Relaxed structures: Sn3GeO4

In Sn3GeO4, every Ge atom was replaced by Cu, Zn or Cd. Each began in the structure of Sn3GeO4, and the atoms and the lattice relaxed within its symmetry.

Sn3GeO4 (Cm), unstable to distortion according to a learned potential, relaxed in rev-vdW-DF2 (VASP):
{"group": "Cm", "cell": {"a": 5.048, "b": 4.605, "c": 23.773, "beta": 90.94}, "sites": [["Ge", "2a", 0.0655, 0, 0.5062], ["Ge", "2a", 0.4107, 0, 0.6082], ["O", "2a", 0.0052, 0.5, 0.7697], ["O", "2a", 0.0287, 0, 0.5873], ["O", "2a", 0.0315, 0, 0.0892], ["O", "2a", 0.0347, 0.5, 0.2814], ["O", "2a", 0.4471, 0, 0.5271], ["O", "2a", 0.469, 0.5, 0.8334], ["O", "2a", 0.4855, 0, 0.0255], ["O", "2a", 0.4981, 0.5, 0.3451], ["Sn", "2a", 0.0501, 0.5, 0.8603], ["Sn", "2a", 0.0624, 0, 0.9985], ["Sn", "2a", 0.0789, 0.5, 0.372], ["Sn", "2a", 0.4242, 0.5, 0.7427], ["Sn", "2a", 0.4537, 0.5, 0.2544], ["Sn", "2a", 0.4545, 0, 0.1161]]}

Sn3CdO4 (Cm), held on the lattice of Sn3GeO4, relaxed in rev-vdW-DF2 (VASP):
{"group": "Cm", "cell": {"a": 5.047, "b": 4.606, "c": 23.764, "beta": 90.94}, "sites": [["Cd", "2a", 0.1097, 0.5, 0.5087], ["Cd", "2a", 0.1399, 0, 0.606], ["O", "2a", 0.0422, 0, 0.8247], ["O", "2a", 0.0791, 0.5, 0.7608], ["O", "2a", 0.1037, 0.5, 0.0255], ["O", "2a", 0.1212, 0.5, 0.607], ["O", "2a", 0.1284, 0, 0.5077], ["O", "2a", 0.1505, 0, 0.0892], ["O", "2a", 0.169, 0, 0.3538], ["O", "2a", 0.2059, 0.5, 0.2898], ["Sn", "2a", 0.0738, 0.5, 0.1163], ["Sn", "2a", 0.124, 0, 0.2629], ["Sn", "2a", 0.1241, 0.5, 0.8517], ["Sn", "2a", 0.1804, 0, 0.9984], ["Sn", "2a", 0.2548, 0.5, 0.3809], ["Sn", "2a", 0.4933, 0.5, 0.7337]]}
